Relaxed structures: HfN

Films of HfN were cut with (001) or (110) faces. Each has the bulk's composition, and bare surfaces. The in-plane lattice was held at the bulk's, and all atoms relaxed.

The (001) surface of HfN (Fm-3m), 8.9 Å film, relaxed in LDA (Quantum ESPRESSO):
8
Lattice="3.1574 0 0 0 3.1574 0 0 0 19.6958" pbc="T T F"
N 0 0 6.466
Hf 1.579 1.579 6.601
N 1.579 1.579 8.688
Hf 0 0 8.77
Hf 1.579 1.579 10.926
N 0 0 11.008
Hf 0 0 13.095
N 1.579 1.579 13.23

The (110) surface of HfN (Fm-3m), 9.5 Å film, relaxed in LDA (Quantum ESPRESSO):
12
Lattice="4.4652 0 0 0 3.1574 0 0 0 20.8911" pbc="T T F"
N 0 1.579 6.574
Hf 2.233 1.579 6.593
Hf 0 0 7.997
N 2.233 0 8.043
Hf 2.233 1.579 9.629
N 0 1.579 9.664
N 2.233 0 11.227
Hf 0 0 11.262
N 0 1.579 12.849
Hf 2.233 1.579 12.894
Hf 0 0 14.298
N 2.233 0 14.317
